Relaxed structures: Mn2SSe2

In Mn2SSe2, every Mn atom was replaced by Cr, Co or Ni. Each began in the structure of Mn2SSe2, and the atoms and the lattice relaxed within its symmetry.

Mn2SSe2 (R-3m), spin-polarized, relaxed in rev-vdW-DF2 (VASP):
{"group": "R-3m", "cell": {"a": 3.499, "c": 25.997}, "sites": [["Mn", "6c", 0, 0, 0.3904], ["S", "3a", 0, 0, 0], ["Se", "6c", 0, 0, 0.2214]]}

Co2SSe2 (R-3m), held on the lattice of Mn2SSe2, relaxed in rev-vdW-DF2 (VASP):
{"group": "R-3m", "cell": {"a": 3.499, "c": 25.997}, "sites": [["Co", "6c", 0, 0, 0.3854], ["S", "3a", 0, 0, 0], ["Se", "6c", 0, 0, 0.2339]]}
